Relaxed structures: HfZrS2Se2

Sheets with different numbers of (100) layers were taken from layered HfZrS2Se2, stacked as in the bulk. Indices refer to the conventional cell of the ordered crystal (Cm). On the hexagonal axes of the simpler crystal in which Zr and Hf aren't told apart, (100) is of the type {0001}. Each sheet stands free in vacuum, and its atoms and in-plane lattice relaxed.

HfZrS2Se2 (Cm), relaxed in r2SCAN+D3(BJ) (VASP):
{"group": "Cm", "cell": {"a": 13.645, "b": 3.705, "c": 6.415, "beta": 118.03}, "sites": [["Hf", "2a", 0.4944, 0, 0.4941], ["S", "2a", 0.3783, 0, 0.0495], ["S", "2a", 0.3795, 0.5, 0.5417], ["Se", "2a", 0.1274, 0.5, 0.9589], ["Se", "2a", 0.1274, 0, 0.4626], ["Zr", "2a", 0.4931, 0.5, 0.9932]]}

A sheet of HfZrS2Se2 (Cm), 1 layer, relaxed in r2SCAN+D3(BJ) (VASP):
6
Lattice="6.4266 0 0 0 3.7126 0 0 0 16.0495" pbc="T T F"
S 2.17 0 6.537
S 5.327 1.856 6.522
Zr 6.425 0 7.905
Hf 3.215 1.856 7.919
Se 4.272 0 9.523
Se 1.083 1.856 9.523

A sheet of HfZrS2Se2 (Cm), 2 layers, relaxed in r2SCAN+D3(BJ) (VASP):
12
Lattice="6.42 0 0 0 3.7085 0 0 0 21.9524" pbc="T T F"
S 5.32 1.854 6.445
S 2.166 0 6.459
Zr 6.417 0 7.831
Hf 3.21 1.854 7.842
Se 4.265 0 9.447
Se 1.08 1.854 9.447
S 2.108 0 12.501
S 5.376 1.854 12.515
Hf 6.419 0 13.901
Zr 3.207 1.854 13.883
Se 4.288 0 15.504
Se 1.055 1.854 15.504
